Relaxed structures: Ba2CaWO6

In Ba2CaWO6, one Ba atom in 6 was replaced by K or Rb. All runs used one cell of 30 atoms, in which the atoms and the lattice relaxed.

Ba2CaWO6 (I4/m), relaxed in r2SCAN:
{"group": "I4/m", "cell": {"a": 5.928, "c": 8.44}, "sites": [["Ba", "4d", 0, 0.5, 0.25], ["Ca", "2a", 0, 0, 0], ["O", "4e", 0, 0, 0.2717], ["O", "8h", 0.1997, 0.2562, 0.5], ["W", "2b", 0, 0, 0.5]]}

Ba2CaWO6 (I4/m), relaxed in r2SCAN+rVV10:
{"group": "I4/m", "cell": {"a": 5.905, "c": 8.41}, "sites": [["Ba", "4d", 0, 0.5, 0.25], ["Ca", "2a", 0, 0, 0], ["O", "4e", 0, 0, 0.2711], ["O", "8h", 0.2006, 0.2565, 0.5], ["W", "2b", 0, 0, 0.5]]}

K substituting for Ba in Ba2CaWO6 (I4/m), 1 in 6, spin-polarized, relaxed in r2SCAN:
{"group": "I-4", "cell": {"a": 5.937, "c": 25.287}, "sites": [["Ba", "2b", 0, 0, 0.5], ["Ba", "4e", 0, 0, 0.1649], ["Ba", "4e", 0, 0, 0.3338], ["Ca", "2c", 0, 0.5, 0.25], ["Ca", "4f", 0, 0.5, 0.5823], ["K", "2a", 0, 0, 0], ["O", "4f", 0, 0.5, 0.008], ["O", "4f", 0, 0.5, 0.1604], ["O", "4f", 0, 0.5, 0.6738], ["O", "8g", 0.2028, 0.7525, 0.7503], ["O", "8g", 0.214, 0.7426, 0.415], ["O", "8g", 0.2191, 0.7369, 0.0862], ["W", "2d", 0, 0.5, 0.75], ["W", "4f", 0, 0.5, 0.0825]]}

K substituting for Ba in Ba2CaWO6 (I4/m), 1 in 6, spin-polarized, relaxed in r2SCAN+rVV10:
{"group": "I-4", "cell": {"a": 5.915, "c": 25.196}, "sites": [["Ba", "2b", 0, 0, 0.5], ["Ba", "4e", 0, 0, 0.1649], ["Ba", "4e", 0, 0, 0.3337], ["Ca", "2c", 0, 0.5, 0.25], ["Ca", "4f", 0, 0.5, 0.5823], ["K", "2a", 0, 0, 0], ["O", "4f", 0, 0.5, 0.0078], ["O", "4f", 0, 0.5, 0.1604], ["O", "4f", 0, 0.5, 0.6736], ["O", "8g", 0.2042, 0.7523, 0.7503], ["O", "8g", 0.2138, 0.7438, 0.415], ["O", "8g", 0.2189, 0.7382, 0.0862], ["W", "2d", 0, 0.5, 0.75], ["W", "4f", 0, 0.5, 0.0824]]}
